Relaxed structures: Mg2AgCuSb2

One point defect at a time was put into Mg2AgCuSb2: Ag vacancy; Sb-on-Ag antisite; Li interstitial. The perfect cell has 24 atoms. Its lattice was held, and the atoms relaxed.

Mg2AgCuSb2 (R3m), relaxed in PBE (VASP):
{"group": "R3m", "cell": {"a": 4.532, "c": 22.276}, "sites": [["Ag", "3a", 0, 0, 0.8753], ["Cu", "3a", 0, 0, 0.375], ["Mg", "3a", 0, 0, 0.2526], ["Mg", "3a", 0, 0, 0.7482], ["Sb", "3a", 0, 0, 0.0035], ["Sb", "3a", 0, 0, 0.4953]]}

A neutral Ag vacancy in Mg2AgCuSb2 (R3m), 24-atom cell, relaxed in PBE (VASP):
{"group": "R3m", "cell": {"a": 9.063, "c": 22.276}, "sites": [["Ag", "9b", 0.1683, 0.3366, 0.71], ["Cu", "3a", 0, 0, 0.8753], ["Cu", "9b", 0.0025, 0.5012, 0.8742], ["Mg", "3a", 0, 0, 0.2581], ["Mg", "3a", 0, 0, 0.7526], ["Mg", "9b", 0.0021, 0.5011, 0.2491], ["Mg", "9b", 0.1872, 0.3744, 0.0799], ["Sb", "3a", 0, 0, 0.5021], ["Sb", "3a", 0, 0, 0.9954], ["Sb", "9b", 0.0092, 0.5046, 0.9969], ["Sb", "9b", 0.1676, 0.3351, 0.837]]}

A neutral Sb-on-Ag antisite in Mg2AgCuSb2 (R3m), 24-atom cell, relaxed in PBE (VASP):
{"group": "R3m", "cell": {"a": 9.063, "c": 22.276}, "sites": [["Ag", "9b", 0.0034, 0.5017, 0.3732], ["Cu", "3a", 0, 0, 0.8731], ["Cu", "9b", 0.0035, 0.5018, 0.8737], ["Mg", "3a", 0, 0, 0.248], ["Mg", "3a", 0, 0, 0.7521], ["Mg", "9b", 0.0229, 0.5114, 0.754], ["Mg", "9b", 0.1713, 0.3426, 0.5804], ["Sb", "3a", 0, 0, 0.3881], ["Sb", "3a", 0, 0, 0.5218], ["Sb", "3a", 0, 0, 0.9945], ["Sb", "9b", 0.0013, 0.5007, 0.5021], ["Sb", "9b", 0.1719, 0.3439, 0.3239]]}

A neutral Li interstitial in Mg2AgCuSb2 (R3m), 24-atom cell, relaxed in PBE (VASP):
{"group": "R3m", "cell": {"a": 9.063, "c": 22.276}, "sites": [["Ag", "3a", 0, 0, 0.3732], ["Ag", "9b", 0.1702, 0.3405, 0.7105], ["Cu", "3a", 0, 0, 0.8728], ["Cu", "9b", 0.0027, 0.5013, 0.8748], ["Li", "3a", 0, 0, 0.1201], ["Mg", "3a", 0, 0, 0.2521], ["Mg", "3a", 0, 0, 0.7498], ["Mg", "9b", 0.0036, 0.5018, 0.2494], ["Mg", "9b", 0.1756, 0.3513, 0.0849], ["Sb", "3a", 0, 0, 0.504], ["Sb", "3a", 0, 0, 0.9917], ["Sb", "9b", 0.0024, 0.5012, 0.5049], ["Sb", "9b", 0.1685, 0.337, 0.3292]]}
